Crystal record: Zr2Ta2WC5 (C2/m)

The starting structure is that of TaC (Fm-3m), with 1/5 of the Ta replaced by W and 2/5 of the Ta replaced by Zr in one ordered arrangement.

How was it computed?
The geometry is from r2SCAN (our DFT code, 500 eV cutoff) under symmetry constraints. Values from PBEsol (our DFT code) and the machine-learned potential PET-MAD-S 1.6 follow a separate relaxation.

Computing times, on virtual CPUs of a shared AMD EPYC server
Method | k-points | One run
r2SCAN (our DFT code) | 10×10×10 | 1.7 min on 2 CPUs
r2SCAN (VASP) | 10×10×10 | not given
PBEsol (our DFT code) | 10×10×10 | 1.7 min on 1 CPU
r2SCAN+SOC (our DFT code) | 10×10×10 | 2 min on 4 CPUs
HSE06 (our DFT code) | 10×10×10 | 63 s on 16 CPUs
PET-MAD-S 1.6 | n/a | under 1 s on 1 CPU
One run is the wall time to compute the 10-atom cell from scratch, at fixed geometry with those k-points, plus any analysis of its bands, orbitals and charges, which differs between methods.

The formation energy's elemental references include diamond-cubic C. The density of states is a broadened average over interpolated bands, and can be 20% or more from the value at the Fermi level itself.

What does the calculation predict?
Property | Method and value
Formation energy (eV/atom) | r2SCAN gives −0.705, PBEsol gives −0.644, PET-MAD-S 1.6 gives −0.700
Volume per atom (Å³) | r2SCAN gives 11.62, PBEsol gives 11.39, PET-MAD-S 1.6 gives 11.63
Bulk modulus (GPa) | PBEsol gives 306, PET-MAD-S 1.6 gives 252
Density of states at E_F (states/eV per atom) | r2SCAN gives 0.32, PBEsol gives 0.34

It has no band gap in r2SCAN, and the states at the Fermi level are mainly W d, C p and Ta d. It has none in HSE06 either.

What is known of its stability?
At 0 K, PBEsol finds no imaginary vibration at the zone centre, though PET-MAD-S 1.6 finds it unstable, with imaginary vibration in a supercell of 80 atoms (down to 113i cm⁻¹).

Where are the atoms?
Monoclinic, C2/m (No. 12), with a = 10.623 Å, b = 3.201 Å, c = 7.852 Å, β = 119.5°
C 4i (0.7020, 0, 0.287), 2d (0, 1/2, 1/2), 4i (0.8979, 0, 0.092)
Zr 4i (0.1000, 0, 0.395)
Ta 4i (0.3002, 0, 0.196)
W 2b (0, 1/2, 0)